Relaxed structures: Li3Sb

A uniaxial stress strained Li3Sb along [111]. Positive strain is tensile. The atoms and the rest of the lattice relaxed, so that the only stress is the imposed one.

Li3Sb (Fm-3m), -0.75% uniaxial strain along [111], relaxed in r2SCAN (VASP):
{"group": "R-3m", "cell": {"a": 4.618, "c": 11.228}, "sites": [["Li", "3b", 0, 0, 0.5], ["Li", "6c", 0, 0, 0.2498], ["Sb", "3a", 0, 0, 0]]}

Li3Sb (Fm-3m), -0.75% uniaxial strain along [111], relaxed in PBEsol (Quantum ESPRESSO):
{"group": "R-3m", "cell": {"a": 4.589, "c": 11.158}, "sites": [["Li", "3b", 0, 0, 0.5], ["Li", "6c", 0, 0, 0.2499], ["Sb", "3a", 0, 0, 0]]}

Li3Sb (Fm-3m), -0.75% uniaxial strain along [111], relaxed in PBEsol+D3(BJ) (GPAW):
{"group": "R-3m", "cell": {"a": 4.485, "c": 10.905}, "sites": [["Li", "3b", 0, 0, 0.5], ["Li", "6c", 0, 0, 0.2501], ["Sb", "3a", 0, 0, 0]]}

Li3Sb (Fm-3m), -1.5% uniaxial strain along [111], relaxed in r2SCAN (VASP):
{"group": "R-3m", "cell": {"a": 4.62, "c": 11.144}, "sites": [["Li", "3b", 0, 0, 0.5], ["Li", "6c", 0, 0, 0.2498], ["Sb", "3a", 0, 0, 0]]}

Li3Sb (Fm-3m), -1.5% uniaxial strain along [111], relaxed in PBEsol (Quantum ESPRESSO):
{"group": "R-3m", "cell": {"a": 4.59, "c": 11.074}, "sites": [["Li", "3b", 0, 0, 0.5], ["Li", "6c", 0, 0, 0.2499], ["Sb", "3a", 0, 0, 0]]}

Li3Sb (Fm-3m), -1.5% uniaxial strain along [111], relaxed in PBEsol+D3(BJ) (GPAW):
{"group": "R-3m", "cell": {"a": 4.485, "c": 10.823}, "sites": [["Li", "3b", 0, 0, 0.5], ["Li", "6c", 0, 0, 0.2502], ["Sb", "3a", 0, 0, 0]]}

Li3Sb (Fm-3m), -2.25% uniaxial strain along [111], relaxed in r2SCAN (VASP):
{"group": "R-3m", "cell": {"a": 4.62, "c": 11.059}, "sites": [["Li", "3b", 0, 0, 0.5], ["Li", "6c", 0, 0, 0.25], ["Sb", "3a", 0, 0, 0]]}

Li3Sb (Fm-3m), -2.25% uniaxial strain along [111], relaxed in PBEsol (Quantum ESPRESSO):
{"group": "R-3m", "cell": {"a": 4.59, "c": 10.99}, "sites": [["Li", "3b", 0, 0, 0.5], ["Li", "6c", 0, 0, 0.25], ["Sb", "3a", 0, 0, 0]]}

Li3Sb (Fm-3m), -2.25% uniaxial strain along [111], relaxed in PBEsol+D3(BJ) (GPAW):
{"group": "R-3m", "cell": {"a": 4.485, "c": 10.74}, "sites": [["Li", "3b", 0, 0, 0.5], ["Li", "6c", 0, 0, 0.2503], ["Sb", "3a", 0, 0, 0]]}

Li3Sb (Fm-3m), -2.25% uniaxial strain along [111], other dimensions held, relaxed in r2SCAN (VASP) (doubtful):
{"group": "R-3m", "cell": {"a": 4.619, "c": 11.059}, "sites": [["Li", "3b", 0, 0, 0.5], ["Li", "6c", 0, 0, 0.251], ["Sb", "3a", 0, 0, 0]]}

Li3Sb (Fm-3m), -2.25% uniaxial strain along [111], other dimensions held, relaxed in PBEsol (Quantum ESPRESSO):
{"group": "R-3m", "cell": {"a": 4.59, "c": 10.99}, "sites": [["Li", "3b", 0, 0, 0.5], ["Li", "6c", 0, 0, 0.25], ["Sb", "3a", 0, 0, 0]]}

Li3Sb (Fm-3m), -2.25% uniaxial strain along [111], other dimensions held, relaxed in PBEsol+D3(BJ) (GPAW):
{"group": "R-3m", "cell": {"a": 4.486, "c": 10.74}, "sites": [["Li", "3b", 0, 0, 0.5], ["Li", "6c", 0, 0, 0.2504], ["Sb", "3a", 0, 0, 0]]}
